Relaxed structures: GaAlNP

In GaAlNP, one Ga atom in 8 was replaced by Si, Zn or Cd. All runs used one cell of 32 atoms, in which the atoms and the lattice relaxed.

Si substituting for Ga in GaAlNP (Pmm2), 1 in 8, relaxed in r2SCAN:
{"group": "Fmm2", "cell": {"a": 13.906, "b": 14.19, "c": 9.753}, "sites": [["Al", "16e", 0.1241, 0.125, 0.7235], ["Al", "16e", 0.1259, 0.1223, 0.2213], ["Ga", "4a", 0, 0, 0.5228], ["Ga", "8b", 0.25, 0.25, 0.0232], ["Ga", "8c", 0, 0.2464, 0.5201], ["Ga", "8d", 0.2497, 0, 0.0254], ["N", "8c", 0, 0.1095, 0.1235], ["N", "8c", 0, 0.1245, 0.6312], ["N", "16e", 0.249, 0.1245, 0.6321], ["P", "8d", 0.1208, 0, 0.88], ["P", "8d", 0.1266, 0, 0.3754], ["P", "16e", 0.1249, 0.249, 0.3714], ["Si", "4a", 0, 0, 0.0263]]}

Si substituting for Ga in GaAlNP (Pmm2), 1 in 8, relaxed in PBE:
{"group": "Fmm2", "cell": {"a": 14.008, "b": 14.329, "c": 9.833}, "sites": [["Al", "16e", 0.124, 0.1249, 0.7241], ["Al", "16e", 0.1258, 0.1221, 0.2212], ["Ga", "4a", 0, 0, 0.5227], ["Ga", "8b", 0.25, 0.25, 0.0232], ["Ga", "8c", 0, 0.246, 0.5197], ["Ga", "8d", 0.2497, 0, 0.0255], ["N", "8c", 0, 0.1089, 0.1237], ["N", "8c", 0, 0.1244, 0.6317], ["N", "16e", 0.2489, 0.1244, 0.6327], ["P", "8d", 0.1206, 0, 0.8799], ["P", "8d", 0.1267, 0, 0.3748], ["P", "16e", 0.125, 0.2488, 0.3705], ["Si", "4a", 0, 0, 0.0265]]}

Zn substituting for Ga in GaAlNP (Pmm2), 1 in 8, relaxed in r2SCAN:
{"group": "Fmm2", "cell": {"a": 13.656, "b": 14.167, "c": 9.987}, "sites": [["Al", "16e", 0.1242, 0.1269, 0.2236], ["Al", "16e", 0.1251, 0.1245, 0.7234], ["Ga", "4a", 0, 0, 0.5229], ["Ga", "8b", 0.25, 0.25, 0.0222], ["Ga", "8c", 0, 0.2499, 0.0231], ["Ga", "8d", 0.2468, 0, 0.0224], ["N", "8c", 0, 0.1242, 0.6287], ["N", "8c", 0, 0.1319, 0.1349], ["N", "16e", 0.2496, 0.1248, 0.1296], ["P", "8d", 0.1199, 0, 0.8706], ["P", "8d", 0.1262, 0, 0.3704], ["P", "16e", 0.1253, 0.2492, 0.8727], ["Zn", "4a", 0, 0, 0.0352]]}

Cd substituting for Ga in GaAlNP (Pmm2), 1 in 8, relaxed in r2SCAN:
{"group": "Fmm2", "cell": {"a": 13.689, "b": 14.289, "c": 10.039}, "sites": [["Al", "16e", 0.1249, 0.1297, 0.2256], ["Al", "16e", 0.1254, 0.1256, 0.7217], ["Cd", "4a", 0, 0, 0.0357], ["Ga", "4a", 0, 0, 0.5231], ["Ga", "8b", 0.25, 0.25, 0.0219], ["Ga", "8c", 0, 0.2468, 0.5234], ["Ga", "8d", 0.2485, 0, 0.0235], ["N", "8c", 0, 0.1228, 0.6282], ["N", "8c", 0, 0.1419, 0.1418], ["N", "16e", 0.2494, 0.1256, 0.1289], ["P", "8d", 0.125, 0, 0.3682], ["P", "8d", 0.128, 0, 0.8627], ["P", "16e", 0.1254, 0.2479, 0.8742]]}

Cd substituting for Ga in GaAlNP (Pmm2), 1 in 8, relaxed in PBE:
{"group": "Fmm2", "cell": {"a": 13.772, "b": 14.433, "c": 10.13}, "sites": [["Al", "16e", 0.125, 0.1295, 0.2259], ["Al", "16e", 0.1254, 0.1255, 0.722], ["Cd", "4a", 0, 0, 0.036], ["Ga", "4a", 0, 0, 0.5231], ["Ga", "8b", 0.25, 0.25, 0.0222], ["Ga", "8c", 0, 0.2469, 0.5235], ["Ga", "8d", 0.2483, 0, 0.0235], ["N", "8c", 0, 0.1229, 0.6286], ["N", "8c", 0, 0.1417, 0.142], ["N", "16e", 0.2494, 0.1256, 0.1294], ["P", "8d", 0.125, 0, 0.3674], ["P", "8d", 0.1275, 0, 0.8621], ["P", "16e", 0.1254, 0.2479, 0.8733]]}
